Relaxed structures: CrFeNiCu

Films of CrFeNiCu with (110) faces were cut to different thicknesses. Each has the bulk's composition, and bare surfaces. The in-plane lattice was held at the bulk's, and all atoms relaxed.

CrFeNiCu (P4mm), spin-polarized, relaxed in PBEsol (Quantum ESPRESSO):
{"group": "P4mm", "cell": {"a": 2.423, "c": 7.436}, "sites": [["Cr", "1a", 0, 0, 0.0079], ["Cu", "1b", 0.5, 0.5, 0.7471], ["Fe", "1a", 0, 0, 0.4937], ["Ni", "1b", 0.5, 0.5, 0.2513]]}

The (110) surface of CrFeNiCu (P4mm), 3.4 Å film, spin-polarized, relaxed in PBEsol (Quantum ESPRESSO):
8
Lattice="7.4408 0 0 0 3.4271 0 0 0 14.7185" pbc="T T F"
Cu 1.907 0 6.502
Fe 3.791 1.714 6.527
Ni 5.529 0 6.552
Cr 7.375 1.714 6.668
Cr 7.375 0 8.05
Fe 3.791 0 8.192
Cu 1.907 1.714 8.217
Ni 5.529 1.714 8.166

The (110) surface of CrFeNiCu (P4mm), 5.2 Å film, spin-polarized, relaxed in PBEsol (Quantum ESPRESSO) (doubtful):
12
Lattice="7.4408 0 0 0 3.4271 0 0 0 16.437" pbc="T T F"
Cu 1.935 0 6.468
Ni 5.491 0 6.52
Fe 3.823 1.714 6.491
Cr 7.365 1.714 6.468
Fe 3.747 0 8.219
Cr 7.405 0 8.219
Cu 1.912 1.714 8.219
Ni 5.513 1.714 8.219
Ni 5.491 0 9.917
Fe 3.823 1.714 9.946
Cu 1.935 0 9.969
Cr 7.365 1.714 9.969

The (110) surface of CrFeNiCu (P4mm), 6.9 Å film, spin-polarized, relaxed in PBEsol (Quantum ESPRESSO):
16
Lattice="7.4408 0 0 0 3.4271 0 0 0 18.1556" pbc="T T F"
Cu 1.902 0 6.475
Fe 3.821 1.714 6.469
Ni 5.546 0 6.563
Cr 7.347 1.714 6.659
Cr 7.392 0 8.106
Fe 3.753 0 8.173
Cu 1.897 1.714 8.209
Ni 5.546 1.714 8.229
Cu 1.897 0 9.946
Ni 5.546 0 9.927
Fe 3.753 1.714 9.982
Cr 7.392 1.714 10.05
Cr 7.347 0 11.497
Ni 5.546 1.714 11.593
Fe 3.821 0 11.686
Cu 1.902 1.714 11.681
